Relaxed structures: TiVMoCo

Films of TiVMoCo with (110) faces were cut to different thicknesses. Each has the bulk's composition, and bare surfaces. The in-plane lattice was held at the bulk's, and all atoms relaxed.

TiVMoCo (P4mm), relaxed in PBEsol:
{"group": "P4mm", "cell": {"a": 3.01, "c": 5.914}, "sites": [["Co", "1b", 0.5, 0.5, 0.2444], ["Mo", "1b", 0.5, 0.5, 0.7286], ["Ti", "1a", 0, 0, 0.0001], ["V", "1a", 0, 0, 0.4874]]}

The (110) surface of TiVMoCo (P4mm), 4.3 Å film, relaxed in r2SCAN:
8
Lattice="5.9714 0 0 0 4.2818 0 0 0 15.1287" pbc="T T F"
Mo 1.619 0 6.549
Ti 0.007 2.141 6.489
V 3.037 2.141 6.652
Co 4.53 0 6.783
Co 4.53 2.141 8.345
V 3.037 0 8.477
Ti 0.007 0 8.64
Mo 1.619 2.141 8.58

The (110) surface of TiVMoCo (P4mm), 4.3 Å film, relaxed in PBEsol:
8
Lattice="5.9137 0 0 0 4.2574 0 0 0 15.1287" pbc="T T F"
Ti 0.01 2.129 6.486
Mo 1.594 0 6.556
V 3.005 2.129 6.657
Co 4.495 0 6.78
Co 4.495 2.129 8.349
V 3.005 0 8.472
Ti 0.01 0 8.643
Mo 1.594 2.129 8.572

The (110) surface of TiVMoCo (P4mm), 6.4 Å film, relaxed in r2SCAN:
12
Lattice="5.9714 0 0 0 4.2818 0 0 0 17.2574" pbc="T T F"
Mo 1.646 0 6.455
Ti 5.959 2.141 6.46
V 3.072 2.141 6.623
Co 4.489 0 6.775
Ti 0.017 0 8.629
V 3.043 0 8.629
Mo 1.597 2.141 8.629
Co 4.534 2.141 8.629
Co 4.489 0 10.482
V 3.072 2.141 10.634
Mo 1.646 0 10.802
Ti 5.959 2.141 10.797

The (110) surface of TiVMoCo (P4mm), 6.4 Å film, relaxed in PBEsol:
12
Lattice="5.9137 0 0 0 4.2574 0 0 0 17.2574" pbc="T T F"
Mo 1.625 0 6.471
Ti 5.909 2.129 6.468
V 3.039 2.129 6.641
Co 4.449 0 6.773
Ti 0.016 0 8.629
V 3.017 0 8.629
Mo 1.568 2.129 8.629
Co 4.494 2.129 8.629
Co 4.449 0 10.485
V 3.039 2.129 10.616
Mo 1.625 0 10.786
Ti 5.909 2.129 10.789

The (110) surface of TiVMoCo (P4mm), 8.5 Å film, relaxed in r2SCAN:
16
Lattice="5.9714 0 0 0 4.2818 0 0 0 19.3861" pbc="T T F"
Mo 1.662 0 6.462
Ti 0.012 2.141 6.465
V 3.077 2.141 6.638
Co 4.487 0 6.787
V 3.049 0 8.594
Ti 5.965 0 8.603
Mo 1.597 2.141 8.606
Co 4.509 2.141 8.647
Co 4.509 0 10.739
Mo 1.597 0 10.78
V 3.049 2.141 10.792
Ti 5.965 2.141 10.783
Co 4.487 2.141 12.599
V 3.077 0 12.748
Ti 0.012 0 12.921
Mo 1.662 2.141 12.924

The (110) surface of TiVMoCo (P4mm), 8.5 Å film, relaxed in PBEsol:
16
Lattice="5.9137 0 0 0 4.2574 0 0 0 19.3861" pbc="T T F"
Mo 1.636 0 6.485
Ti 0.014 2.129 6.479
V 3.043 2.129 6.66
Co 4.448 0 6.786
V 3.027 0 8.606
Ti 5.91 0 8.61
Mo 1.575 2.129 8.615
Co 4.47 2.129 8.652
Co 4.47 0 10.734
Mo 1.575 0 10.771
V 3.027 2.129 10.781
Ti 5.91 2.129 10.776
Co 4.448 2.129 12.6
V 3.043 0 12.726
Ti 0.014 0 12.907
Mo 1.636 2.129 12.901

The (110) surface of TiVMoCo (P4mm), 10.6 Å film, relaxed in r2SCAN:
20
Lattice="5.9714 0 0 0 4.2818 0 0 0 21.5148" pbc="T T F"
Mo 1.658 0 6.439
Ti 0.01 2.141 6.458
V 3.074 2.141 6.624
Co 4.481 0 6.791
Ti 0.003 0 8.605
V 3.05 0 8.61
Mo 1.604 2.141 8.59
Co 4.517 2.141 8.659
Mo 1.619 0 10.757
Co 4.507 0 10.757
V 3.051 2.141 10.757
Ti 5.965 2.141 10.757
Ti 0.003 0 12.91
V 3.05 0 12.905
Mo 1.604 2.141 12.925
Co 4.517 2.141 12.856
Co 4.481 0 14.724
V 3.074 2.141 14.891
Mo 1.658 0 15.076
Ti 0.01 2.141 15.057

The (110) surface of TiVMoCo (P4mm), 10.6 Å film, relaxed in PBEsol:
20
Lattice="5.9137 0 0 0 4.2574 0 0 0 21.5148" pbc="T T F"
Mo 1.634 0 6.467
Ti 0.014 2.129 6.477
V 3.039 2.129 6.653
Co 4.443 0 6.796
Ti 0.005 0 8.618
V 3.027 0 8.631
Mo 1.58 2.129 8.604
Co 4.474 2.129 8.664
Mo 1.599 0 10.757
Co 4.468 0 10.757
V 3.028 2.129 10.757
Ti 5.908 2.129 10.757
Ti 0.005 0 12.897
V 3.027 0 12.883
Mo 1.58 2.129 12.911
Co 4.474 2.129 12.851
Co 4.443 0 14.719
V 3.039 2.129 14.862
Mo 1.634 0 15.047
Ti 0.014 2.129 15.037
